Relaxed structures: AgGaSe2

In AgGaSe2, every Ag atom was replaced by Na or Au. Each began in the structure of AgGaSe2, and the atoms and the lattice relaxed within its symmetry.

AgGaSe2 (I-42d), relaxed in SCAN (GPAW):
{"group": "I-42d", "cell": {"a": 5.996, "c": 11.029}, "sites": [["Ag", "4a", 0, 0, 0], ["Ga", "4b", 0, 0, 0.5], ["Se", "8d", 0.2196, 0.75, 0.625]]}

AgGaSe2 (I-42d), relaxed in B3LYP (VASP):
{"group": "I-42d", "cell": {"a": 6.13, "c": 11.281}, "sites": [["Ag", "4a", 0, 0, 0], ["Ga", "4b", 0, 0, 0.5], ["Se", "8d", 0.2144, 0.75, 0.625]]}

NaGaSe2 (I-42d), relaxed in r2SCAN (our DFT code):
{"group": "I-42d", "cell": {"a": 6.635, "c": 9.599}, "sites": [["Ga", "4b", 0, 0, 0.5], ["Na", "4a", 0, 0, 0], ["Se", "8d", 0.1914, 0.75, 0.625]]}

NaGaSe2 (I-42d), relaxed in SCAN (GPAW):
{"group": "I-42d", "cell": {"a": 6.642, "c": 9.542}, "sites": [["Ga", "4b", 0, 0, 0.5], ["Na", "4a", 0, 0, 0], ["Se", "8d", 0.1922, 0.75, 0.625]]}

NaGaSe2 (I-42d), relaxed in B3LYP (VASP) (doubtful: it relaxed to a cell whose proportions differ from the given one's by over 8%):
{"group": "I-42d", "cell": {"a": 6.574, "c": 10.384}, "sites": [["Ga", "4b", 0, 0, 0.5], ["Na", "4a", 0, 0, 0], ["Se", "8d", 0.1929, 0.75, 0.625]]}

AuGaSe2 (I-42d), unstable to distortion according to a learned potential, relaxed in SCAN (GPAW):
{"group": "I-42d", "cell": {"a": 5.873, "c": 11.277}, "sites": [["Au", "4a", 0, 0, 0], ["Ga", "4b", 0, 0, 0.5], ["Se", "8d", 0.2295, 0.75, 0.625]]}

AuGaSe2 (I-42d), unstable to distortion according to a learned potential, relaxed in HSE06 (our DFT code):
{"group": "I-42d", "cell": {"a": 5.912, "c": 11.256}, "sites": [["Au", "4a", 0, 0, 0], ["Ga", "4b", 0, 0, 0.5], ["Se", "8d", 0.2242, 0.75, 0.625]]}

AuGaSe2 (I-42d), unstable to distortion according to a learned potential, relaxed in B3LYP (VASP):
{"group": "I-42d", "cell": {"a": 6.042, "c": 11.467}, "sites": [["Au", "4a", 0, 0, 0], ["Ga", "4b", 0, 0, 0.5], ["Se", "8d", 0.2223, 0.75, 0.625]]}

AuGaSe2 (I-42d), held on the lattice of AgGaSe2, relaxed in r2SCAN (our DFT code):
{"group": "I-42d", "cell": {"a": 6.015, "c": 10.998}, "sites": [["Au", "4a", 0, 0, 0], ["Ga", "4b", 0, 0, 0.5], ["Se", "8d", 0.2249, 0.75, 0.625]]}

AuGaSe2 (I-42d), held on the lattice of AgGaSe2, relaxed in PBEsol (our DFT code):
{"group": "I-42d", "cell": {"a": 5.916, "c": 11.103}, "sites": [["Au", "4a", 0, 0, 0], ["Ga", "4b", 0, 0, 0.5], ["Se", "8d", 0.2311, 0.75, 0.625]]}

AuGaSe2 (I-42d), held on the lattice of AgGaSe2, relaxed in SCAN (GPAW):
{"group": "I-42d", "cell": {"a": 5.996, "c": 11.029}, "sites": [["Au", "4a", 0, 0, 0], ["Ga", "4b", 0, 0, 0.5], ["Se", "8d", 0.2286, 0.75, 0.625]]}

AuGaSe2 (I-42d), held on the lattice of AgGaSe2, relaxed in HSE06 (our DFT code):
{"group": "I-42d", "cell": {"a": 6.027, "c": 11.069}, "sites": [["Au", "4a", 0, 0, 0], ["Ga", "4b", 0, 0, 0.5], ["Se", "8d", 0.223, 0.75, 0.625]]}

AuGaSe2 (I-42d), held on the lattice of AgGaSe2, relaxed in B3LYP (VASP):
{"group": "I-42d", "cell": {"a": 6.13, "c": 11.281}, "sites": [["Au", "4a", 0, 0, 0], ["Ga", "4b", 0, 0, 0.5], ["Se", "8d", 0.2213, 0.75, 0.625]]}
